Relaxed structures: Mo4SSe7

Biaxial strain was applied to Mo4SSe7 in the (0001) plane. Positive strain is tensile. The atoms and the rest of the lattice relaxed, so that the only stress is the imposed one.

Mo4SSe7 (P3m1), -1.2% biaxial strain in the (0001) plane, relaxed in PBE+D3(BJ) (VASP):
{"group": "P3m1", "cell": {"a": 3.222, "c": 25.414}, "sites": [["Mo", "1a", 0, 0, 0.1277], ["Mo", "1a", 0, 0, 0.6235], ["Mo", "1b", "1/3", "2/3", 0.3707], ["Mo", "1b", "1/3", "2/3", 0.8756], ["S", "1a", 0, 0, 0.3106], ["Se", "1a", 0, 0, 0.4379], ["Se", "1a", 0, 0, 0.8089], ["Se", "1a", 0, 0, 0.9424], ["Se", "1b", "1/3", "2/3", 0.061], ["Se", "1b", "1/3", "2/3", 0.1945], ["Se", "1b", "1/3", "2/3", 0.5568], ["Se", "1b", "1/3", "2/3", 0.6903]]}

Mo4SSe7 (P3m1), -2.4% biaxial strain in the (0001) plane, relaxed in PBE+D3(BJ) (VASP):
{"group": "P3m1", "cell": {"a": 3.183, "c": 25.54}, "sites": [["Mo", "1a", 0, 0, 0.1278], ["Mo", "1a", 0, 0, 0.6235], ["Mo", "1b", "1/3", "2/3", 0.3707], ["Mo", "1b", "1/3", "2/3", 0.8757], ["S", "1a", 0, 0, 0.3103], ["Se", "1a", 0, 0, 0.4381], ["Se", "1a", 0, 0, 0.8087], ["Se", "1a", 0, 0, 0.9427], ["Se", "1b", "1/3", "2/3", 0.0608], ["Se", "1b", "1/3", "2/3", 0.1948], ["Se", "1b", "1/3", "2/3", 0.5565], ["Se", "1b", "1/3", "2/3", 0.6905]]}

Mo4SSe7 (P3m1), -3.6% biaxial strain in the (0001) plane, relaxed in PBE+D3(BJ) (VASP):
{"group": "P3m1", "cell": {"a": 3.144, "c": 25.673}, "sites": [["Mo", "1a", 0, 0, 0.1278], ["Mo", "1a", 0, 0, 0.6235], ["Mo", "1b", "1/3", "2/3", 0.3706], ["Mo", "1b", "1/3", "2/3", 0.8757], ["S", "1a", 0, 0, 0.3101], ["Se", "1a", 0, 0, 0.4383], ["Se", "1a", 0, 0, 0.8084], ["Se", "1a", 0, 0, 0.943], ["Se", "1b", "1/3", "2/3", 0.0606], ["Se", "1b", "1/3", "2/3", 0.1951], ["Se", "1b", "1/3", "2/3", 0.5562], ["Se", "1b", "1/3", "2/3", 0.6907]]}

Mo4SSe7 (P3m1), -3.6% biaxial strain in the (0001) plane, other dimensions held, relaxed in PBE+D3(BJ) (VASP):
{"group": "P3m1", "cell": {"a": 3.144, "c": 25.289}, "sites": [["Mo", "1a", 0, 0, 0.1279], ["Mo", "1a", 0, 0, 0.6234], ["Mo", "1b", "1/3", "2/3", 0.3706], ["Mo", "1b", "1/3", "2/3", 0.8756], ["S", "1a", 0, 0, 0.3093], ["Se", "1a", 0, 0, 0.4392], ["Se", "1a", 0, 0, 0.8075], ["Se", "1a", 0, 0, 0.9438], ["Se", "1b", "1/3", "2/3", 0.0598], ["Se", "1b", "1/3", "2/3", 0.196], ["Se", "1b", "1/3", "2/3", 0.5553], ["Se", "1b", "1/3", "2/3", 0.6916]]}
